Relaxed structures: YCoIr4

Hydrostatic pressure was applied to YCoIr4. The atoms and the lattice relaxed at each pressure.

YCoIr4 (Cmmm), unstable to distortion according to a learned potential, relaxed in r2SCAN (VASP):
{"group": "Cmmm", "cell": {"a": 5.323, "b": 8.728, "c": 4.226}, "sites": [["Co", "2c", 0, 0.5, 0.5], ["Ir", "4f", 0.25, 0.25, 0.5], ["Ir", "4i", 0, 0.3527, 0], ["Y", "2a", 0, 0, 0]]}

YCoIr4 (Cmmm), at 2.5 GPa, relaxed in r2SCAN (VASP):
{"group": "Cmmm", "cell": {"a": 5.305, "b": 8.684, "c": 4.217}, "sites": [["Co", "2c", 0, 0.5, 0.5], ["Ir", "4f", 0.25, 0.25, 0.5], ["Ir", "4i", 0, 0.3522, 0], ["Y", "2a", 0, 0, 0]]}

YCoIr4 (Cmmm), at 2.5 GPa, relaxed in PBEsol (VASP):
{"group": "Cmmm", "cell": {"a": 5.266, "b": 8.623, "c": 4.201}, "sites": [["Co", "2c", 0, 0.5, 0.5], ["Ir", "4f", 0.25, 0.25, 0.5], ["Ir", "4i", 0, 0.3509, 0], ["Y", "2a", 0, 0, 0]]}

YCoIr4 (Cmmm), at 5 GPa, relaxed in r2SCAN (VASP):
{"group": "Cmmm", "cell": {"a": 5.287, "b": 8.644, "c": 4.209}, "sites": [["Co", "2c", 0, 0.5, 0.5], ["Ir", "4f", 0.25, 0.25, 0.5], ["Ir", "4i", 0, 0.3517, 0], ["Y", "2a", 0, 0, 0]]}

YCoIr4 (Cmmm), at 5 GPa, relaxed in PBEsol (VASP):
{"group": "Cmmm", "cell": {"a": 5.249, "b": 8.585, "c": 4.193}, "sites": [["Co", "2c", 0, 0.5, 0.5], ["Ir", "4f", 0.25, 0.25, 0.5], ["Ir", "4i", 0, 0.3506, 0], ["Y", "2a", 0, 0, 0]]}

YCoIr4 (Cmmm), at 10 GPa, relaxed in r2SCAN (VASP):
{"group": "Cmmm", "cell": {"a": 5.253, "b": 8.57, "c": 4.194}, "sites": [["Co", "2c", 0, 0.5, 0.5], ["Ir", "4f", 0.25, 0.25, 0.5], ["Ir", "4i", 0, 0.3509, 0], ["Y", "2a", 0, 0, 0]]}
